Relaxed structures: GeSi10C

In GeSi10C, one Si atom in 40 (site 2 of 10) was replaced by Ga or As. All runs used one cell of 48 atoms, in which the atoms and the lattice relaxed.

GeSi10C (P3m1), relaxed in PBEsol (our DFT code):
{"group": "P3m1", "cell": {"a": 3.739, "c": 18.427}, "sites": [["C", "1c", "2/3", "1/3", 0.9122], ["Ge", "1a", 0, 0, 0.0694], ["Si", "1a", 0, 0, 0.4625], ["Si", "1a", 0, 0, 0.5898], ["Si", "1a", 0, 0, 0.9404], ["Si", "1b", "1/3", "2/3", 0.1177], ["Si", "1b", "1/3", "2/3", 0.2447], ["Si", "1b", "1/3", "2/3", 0.6351], ["Si", "1b", "1/3", "2/3", 0.7621], ["Si", "1c", "2/3", "1/3", 0.29], ["Si", "1c", "2/3", "1/3", 0.4172], ["Si", "1c", "2/3", "1/3", 0.8088]]}

GeSi10C (P3m1), relaxed in SG4 (VASP):
{"group": "P3m1", "cell": {"a": 3.725, "c": 18.381}, "sites": [["C", "1c", "2/3", "1/3", 0.9125], ["Ge", "1a", 0, 0, 0.0691], ["Si", "1a", 0, 0, 0.4626], ["Si", "1a", 0, 0, 0.5898], ["Si", "1a", 0, 0, 0.9401], ["Si", "1b", "1/3", "2/3", 0.1178], ["Si", "1b", "1/3", "2/3", 0.2446], ["Si", "1b", "1/3", "2/3", 0.6352], ["Si", "1b", "1/3", "2/3", 0.7621], ["Si", "1c", "2/3", "1/3", 0.29], ["Si", "1c", "2/3", "1/3", 0.4172], ["Si", "1c", "2/3", "1/3", 0.809]]}

GeSi10C (P3m1), relaxed in HISS (our DFT code):
{"group": "P3m1", "cell": {"a": 3.725, "c": 18.386}, "sites": [["C", "1b", "1/3", "2/3", 0.0891], ["Ge", "1c", "2/3", "1/3", 0.9287], ["Si", "1a", 0, 0, 0.2384], ["Si", "1a", 0, 0, 0.3658], ["Si", "1a", 0, 0, 0.7548], ["Si", "1a", 0, 0, 0.882], ["Si", "1b", "1/3", "2/3", 0.193], ["Si", "1b", "1/3", "2/3", 0.5826], ["Si", "1b", "1/3", "2/3", 0.7101], ["Si", "1c", "2/3", "1/3", 0.0573], ["Si", "1c", "2/3", "1/3", 0.4104], ["Si", "1c", "2/3", "1/3", 0.5379]]}

Ga substituting for Si (site 2 of 10) in GeSi10C (P3m1), 1 in 40, spin-polarized, relaxed in r2SCAN (our DFT code):
{"group": "P3m1", "cell": {"a": 7.496, "c": 18.527}, "sites": [["C", "1a", 0, 0, 0.9114], ["C", "3d", 0.5003, 0.0007, 0.9113], ["Ga", "1a", 0, 0, 0.2927], ["Ge", "1c", "2/3", "1/3", 0.068], ["Ge", "3d", 0.1666, 0.3332, 0.0701], ["Si", "1a", 0, 0, 0.42], ["Si", "1a", 0, 0, 0.8083], ["Si", "1b", "1/3", "2/3", 0.118], ["Si", "1b", "1/3", "2/3", 0.2448], ["Si", "1b", "1/3", "2/3", 0.6363], ["Si", "1b", "1/3", "2/3", 0.7623], ["Si", "1c", "2/3", "1/3", 0.4621], ["Si", "1c", "2/3", "1/3", 0.5894], ["Si", "1c", "2/3", "1/3", 0.9404], ["Si", "3d", 0.0005, 0.5002, 0.4173], ["Si", "3d", 0.1666, 0.3332, 0.9414], ["Si", "3d", 0.1669, 0.3338, 0.4635], ["Si", "3d", 0.1676, 0.3353, 0.5902], ["Si", "3d", 0.3333, 0.1666, 0.6347], ["Si", "3d", 0.3335, 0.1667, 0.7614], ["Si", "3d", 0.3356, 0.1678, 0.1175], ["Si", "3d", 0.3357, 0.1679, 0.2432], ["Si", "3d", 0.5001, 0.0001, 0.8084], ["Si", "3d", 0.5005, 0.0011, 0.2899]]}

Ga substituting for Si (site 2 of 10) in GeSi10C (P3m1), 1 in 40, spin-polarized, relaxed in PBEsol (our DFT code):
{"group": "P3m1", "cell": {"a": 7.471, "c": 18.514}, "sites": [["C", "1a", 0, 0, 0.9117], ["C", "3d", 0.5003, 0.0007, 0.9116], ["Ga", "1a", 0, 0, 0.293], ["Ge", "1c", "2/3", "1/3", 0.0673], ["Ge", "3d", 0.1666, 0.3332, 0.0696], ["Si", "1a", 0, 0, 0.4201], ["Si", "1a", 0, 0, 0.8086], ["Si", "1b", "1/3", "2/3", 0.1181], ["Si", "1b", "1/3", "2/3", 0.2447], ["Si", "1b", "1/3", "2/3", 0.6368], ["Si", "1b", "1/3", "2/3", 0.7627], ["Si", "1c", "2/3", "1/3", 0.4623], ["Si", "1c", "2/3", "1/3", 0.5893], ["Si", "1c", "2/3", "1/3", 0.9398], ["Si", "3d", 0.0005, 0.5002, 0.417], ["Si", "3d", 0.1666, 0.3333, 0.9408], ["Si", "3d", 0.167, 0.3341, 0.4637], ["Si", "3d", 0.1678, 0.3356, 0.5902], ["Si", "3d", 0.3332, 0.1666, 0.6348], ["Si", "3d", 0.3335, 0.1667, 0.7615], ["Si", "3d", 0.3349, 0.1674, 0.2431], ["Si", "3d", 0.3358, 0.1679, 0.1176], ["Si", "3d", 0.5001, 0.0002, 0.8087], ["Si", "3d", 0.5007, 0.0015, 0.2898]]}

As substituting for Si (site 2 of 10) in GeSi10C (P3m1), 1 in 40, relaxed in r2SCAN (our DFT code):
{"group": "P3m1", "cell": {"a": 7.51, "c": 18.425}, "sites": [["As", "1a", 0, 0, 0.29], ["C", "1a", 0, 0, 0.9118], ["C", "3d", 0.5017, 0.0034, 0.9119], ["Ge", "1c", "2/3", "1/3", 0.07], ["Ge", "3d", 0.1668, 0.3336, 0.0692], ["Si", "1a", 0, 0, 0.4214], ["Si", "1a", 0, 0, 0.8079], ["Si", "1b", "1/3", "2/3", 0.1162], ["Si", "1b", "1/3", "2/3", 0.2435], ["Si", "1b", "1/3", "2/3", 0.6354], ["Si", "1b", "1/3", "2/3", 0.763], ["Si", "1c", "2/3", "1/3", 0.4632], ["Si", "1c", "2/3", "1/3", 0.5908], ["Si", "1c", "2/3", "1/3", 0.9403], ["Si", "3d", 0.0032, 0.5016, 0.2909], ["Si", "3d", 0.165, 0.33, 0.9398], ["Si", "3d", 0.1665, 0.333, 0.5908], ["Si", "3d", 0.1679, 0.3358, 0.463], ["Si", "3d", 0.3323, 0.1662, 0.1162], ["Si", "3d", 0.3334, 0.1667, 0.7625], ["Si", "3d", 0.3335, 0.1667, 0.6353], ["Si", "3d", 0.3438, 0.1719, 0.2432], ["Si", "3d", 0.5002, 0.0003, 0.8081], ["Si", "3d", 0.5004, 0.0007, 0.418]]}

As substituting for Si (site 2 of 10) in GeSi10C (P3m1), 1 in 40, relaxed in PBEsol (our DFT code):
{"group": "P3m1", "cell": {"a": 7.487, "c": 18.406}, "sites": [["As", "1a", 0, 0, 0.2899], ["C", "1a", 0, 0, 0.9123], ["C", "3d", 0.5001, 0.0002, 0.9123], ["Ge", "1c", "2/3", "1/3", 0.0694], ["Ge", "3d", 0.1671, 0.3341, 0.0685], ["Si", "1a", 0, 0, 0.4213], ["Si", "1a", 0, 0, 0.8085], ["Si", "1b", "1/3", "2/3", 0.1164], ["Si", "1b", "1/3", "2/3", 0.2434], ["Si", "1b", "1/3", "2/3", 0.6355], ["Si", "1b", "1/3", "2/3", 0.7629], ["Si", "1c", "2/3", "1/3", 0.4637], ["Si", "1c", "2/3", "1/3", 0.5911], ["Si", "1c", "2/3", "1/3", 0.9394], ["Si", "3d", 0.0033, 0.5017, 0.291], ["Si", "3d", 0.1664, 0.3327, 0.5909], ["Si", "3d", 0.1664, 0.3328, 0.9391], ["Si", "3d", 0.1679, 0.3358, 0.4633], ["Si", "3d", 0.332, 0.166, 0.1159], ["Si", "3d", 0.3333, 0.1667, 0.7629], ["Si", "3d", 0.3335, 0.1667, 0.6358], ["Si", "3d", 0.3442, 0.1721, 0.2428], ["Si", "3d", 0.5, 0, 0.8085], ["Si", "3d", 0.5005, 0.0009, 0.418]]}

As substituting for Si (site 2 of 10) in GeSi10C (P3m1), 1 in 40, relaxed in SG4 (VASP):
{"group": "P3m1", "cell": {"a": 7.457, "c": 18.36}, "sites": [["As", "1a", 0, 0, 0.2898], ["C", "1a", 0, 0, 0.9127], ["C", "3d", 0.0016, 0.5008, 0.9126], ["Ge", "1c", "2/3", "1/3", 0.0688], ["Ge", "3d", 0.1672, 0.3344, 0.068], ["Si", "1a", 0, 0, 0.4211], ["Si", "1a", 0, 0, 0.809], ["Si", "1b", "1/3", "2/3", 0.1166], ["Si", "1b", "1/3", "2/3", 0.2433], ["Si", "1b", "1/3", "2/3", 0.6355], ["Si", "1b", "1/3", "2/3", 0.7626], ["Si", "1c", "2/3", "1/3", 0.4639], ["Si", "1c", "2/3", "1/3", 0.5912], ["Si", "1c", "2/3", "1/3", 0.9388], ["Si", "3d", 0.0003, 0.5001, 0.8089], ["Si", "3d", 0.0034, 0.5017, 0.2912], ["Si", "3d", 0.1662, 0.3325, 0.5908], ["Si", "3d", 0.1672, 0.3343, 0.9386], ["Si", "3d", 0.1679, 0.3358, 0.4634], ["Si", "3d", 0.3319, 0.166, 0.1157], ["Si", "3d", 0.3333, 0.1666, 0.763], ["Si", "3d", 0.3335, 0.1667, 0.6361], ["Si", "3d", 0.3446, 0.1723, 0.2425], ["Si", "3d", 0.5005, 0.001, 0.418]]}

As substituting for Si (site 2 of 10) in GeSi10C (P3m1), 1 in 40, relaxed in HSE06 (our DFT code):
{"group": "P3m1", "cell": {"a": 7.49, "c": 18.441}, "sites": [["As", "1a", 0, 0, 0.29], ["C", "1a", 0, 0, 0.9116], ["C", "3d", 0.5006, 0.0012, 0.9116], ["Ge", "1c", "2/3", "1/3", 0.0696], ["Ge", "3d", 0.167, 0.334, 0.069], ["Si", "1a", 0, 0, 0.4212], ["Si", "1a", 0, 0, 0.8081], ["Si", "1b", "1/3", "2/3", 0.1167], ["Si", "1b", "1/3", "2/3", 0.2438], ["Si", "1b", "1/3", "2/3", 0.6352], ["Si", "1b", "1/3", "2/3", 0.7625], ["Si", "1c", "2/3", "1/3", 0.4634], ["Si", "1c", "2/3", "1/3", 0.5907], ["Si", "1c", "2/3", "1/3", 0.9397], ["Si", "3d", 0.0033, 0.5016, 0.2912], ["Si", "3d", 0.1661, 0.3322, 0.9395], ["Si", "3d", 0.1664, 0.3328, 0.5907], ["Si", "3d", 0.1678, 0.3356, 0.4632], ["Si", "3d", 0.3323, 0.1661, 0.1164], ["Si", "3d", 0.3333, 0.1666, 0.7626], ["Si", "3d", 0.3335, 0.1668, 0.6354], ["Si", "3d", 0.344, 0.172, 0.2433], ["Si", "3d", 0.5, 0.0001, 0.8081], ["Si", "3d", 0.5004, 0.0007, 0.4182]]}
